Relaxed structures: CoPtZn2

One point defect at a time was put into CoPtZn2: Co vacancy; Zn-on-Co antisite; Pt vacancy. The perfect cell has 32 atoms. Its lattice was held, and the atoms relaxed.

CoPtZn2 (P4/mmm), spin-polarized, relaxed in r2SCAN:
{"group": "P4/mmm", "cell": {"a": 3.842, "c": 3.607}, "sites": [["Co", "1a", 0, 0, 0], ["Pt", "1c", 0.5, 0.5, 0], ["Zn", "2e", 0, 0.5, 0.5]]}

CoPtZn2 (P4/mmm), spin-polarized, relaxed in PBEsol:
{"group": "P4/mmm", "cell": {"a": 3.849, "c": 3.471}, "sites": [["Co", "1a", 0, 0, 0], ["Pt", "1c", 0.5, 0.5, 0], ["Zn", "2e", 0, 0.5, 0.5]]}

CoPtZn2 (P4/mmm), spin-polarized, relaxed in r2SCAN+rVV10:
{"group": "P4/mmm", "cell": {"a": 3.827, "c": 3.591}, "sites": [["Co", "1a", 0, 0, 0], ["Pt", "1c", 0.5, 0.5, 0], ["Zn", "2e", 0, 0.5, 0.5]]}

A neutral Co vacancy in CoPtZn2 (P4/mmm), 32-atom cell, spin-polarized, relaxed in r2SCAN:
{"group": "I4/mmm", "cell": {"a": 7.685, "c": 14.428}, "sites": [["Co", "2b", 0, 0, 0.5], ["Co", "4c", 0, 0.5, 0], ["Co", "4d", 0, 0.5, 0.25], ["Co", "4e", 0, 0, 0.2513], ["Pt", "8f", 0.25, 0.25, 0.25], ["Pt", "8h", 0.2477, 0.2477, 0], ["Zn", "16n", 0, 0.248, 0.1238], ["Zn", "16n", 0, 0.2505, 0.3759]]}

A neutral Co vacancy in CoPtZn2 (P4/mmm), 32-atom cell, spin-polarized, relaxed in PBEsol:
{"group": "I4/mmm", "cell": {"a": 7.697, "c": 13.884}, "sites": [["Co", "2b", 0, 0, 0.5], ["Co", "4c", 0, 0.5, 0], ["Co", "4d", 0, 0.5, 0.25], ["Co", "4e", 0, 0, 0.2501], ["Pt", "8f", 0.25, 0.25, 0.25], ["Pt", "8h", 0.2473, 0.2473, 0.5], ["Zn", "16n", 0, 0.2473, 0.1232], ["Zn", "16n", 0, 0.2519, 0.374]]}

A neutral Co vacancy in CoPtZn2 (P4/mmm), 32-atom cell, spin-polarized, relaxed in r2SCAN+rVV10:
{"group": "I4/mmm", "cell": {"a": 7.655, "c": 14.364}, "sites": [["Co", "2b", 0, 0, 0.5], ["Co", "4c", 0, 0.5, 0], ["Co", "4d", 0, 0.5, 0.25], ["Co", "4e", 0, 0, 0.2514], ["Pt", "8f", 0.25, 0.25, 0.25], ["Pt", "8h", 0.2477, 0.2477, 0], ["Zn", "16n", 0, 0.2477, 0.1238], ["Zn", "16n", 0, 0.2506, 0.3759]]}

A neutral Zn-on-Co antisite in CoPtZn2 (P4/mmm), 32-atom cell, spin-polarized, relaxed in r2SCAN:
{"group": "I4/mmm", "cell": {"a": 7.685, "c": 14.428}, "sites": [["Co", "2b", 0, 0, 0.5], ["Co", "4c", 0, 0.5, 0], ["Co", "4d", 0, 0.5, 0.25], ["Co", "4e", 0, 0, 0.2516], ["Pt", "8f", 0.25, 0.25, 0.25], ["Pt", "8h", 0.2473, 0.2473, 0], ["Zn", "2a", 0, 0, 0], ["Zn", "16n", 0, 0.2495, 0.3756], ["Zn", "16n", 0, 0.2549, 0.1275]]}

A neutral Zn-on-Co antisite in CoPtZn2 (P4/mmm), 32-atom cell, spin-polarized, relaxed in PBEsol:
{"group": "I4/mmm", "cell": {"a": 7.697, "c": 13.884}, "sites": [["Co", "2b", 0, 0, 0.5], ["Co", "4c", 0, 0.5, 0], ["Co", "4d", 0, 0.5, 0.25], ["Co", "4e", 0, 0, 0.2499], ["Pt", "8f", 0.25, 0.25, 0.25], ["Pt", "8h", 0.2472, 0.2472, 0], ["Zn", "2a", 0, 0, 0], ["Zn", "16n", 0, 0.2487, 0.3755], ["Zn", "16n", 0, 0.2569, 0.1281]]}

A neutral Zn-on-Co antisite in CoPtZn2 (P4/mmm), 32-atom cell, spin-polarized, relaxed in r2SCAN+rVV10:
{"group": "I4/mmm", "cell": {"a": 7.655, "c": 14.364}, "sites": [["Co", "2b", 0, 0, 0.5], ["Co", "4c", 0, 0.5, 0], ["Co", "4d", 0, 0.5, 0.25], ["Co", "4e", 0, 0, 0.2516], ["Pt", "8f", 0.25, 0.25, 0.25], ["Pt", "8h", 0.2475, 0.2475, 0], ["Zn", "2a", 0, 0, 0], ["Zn", "16n", 0, 0.2496, 0.3756], ["Zn", "16n", 0, 0.2545, 0.1274]]}

A neutral Pt vacancy in CoPtZn2 (P4/mmm), 32-atom cell, spin-polarized, relaxed in r2SCAN:
{"group": "I4/mmm", "cell": {"a": 7.685, "c": 14.428}, "sites": [["Co", "8f", 0.25, 0.25, 0.25], ["Co", "8h", 0.2497, 0.2497, 0.5], ["Pt", "2b", 0, 0, 0.5], ["Pt", "4c", 0, 0.5, 0], ["Pt", "4d", 0, 0.5, 0.25], ["Pt", "4e", 0, 0, 0.2466], ["Zn", "16n", 0, 0.2467, 0.1215], ["Zn", "16n", 0, 0.2496, 0.3743]]}

A neutral Pt vacancy in CoPtZn2 (P4/mmm), 32-atom cell, spin-polarized, relaxed in PBEsol:
{"group": "I4/mmm", "cell": {"a": 7.697, "c": 13.884}, "sites": [["Co", "8f", 0.25, 0.25, 0.25], ["Co", "8h", 0.247, 0.247, 0], ["Pt", "2a", 0, 0, 0], ["Pt", "4c", 0, 0.5, 0], ["Pt", "4d", 0, 0.5, 0.25], ["Pt", "4e", 0, 0, 0.2537], ["Zn", "16n", 0, 0.2451, 0.3797], ["Zn", "16n", 0, 0.2501, 0.1263]]}

A neutral Pt vacancy in CoPtZn2 (P4/mmm), 32-atom cell, spin-polarized, relaxed in r2SCAN+rVV10:
{"group": "I4/mmm", "cell": {"a": 7.655, "c": 14.364}, "sites": [["Co", "8f", 0.25, 0.25, 0.25], ["Co", "8h", 0.25, 0.25, 0], ["Pt", "2a", 0, 0, 0], ["Pt", "4c", 0, 0.5, 0], ["Pt", "4d", 0, 0.5, 0.25], ["Pt", "4e", 0, 0, 0.253], ["Zn", "16n", 0, 0.2463, 0.3786], ["Zn", "16n", 0, 0.2497, 0.1256]]}
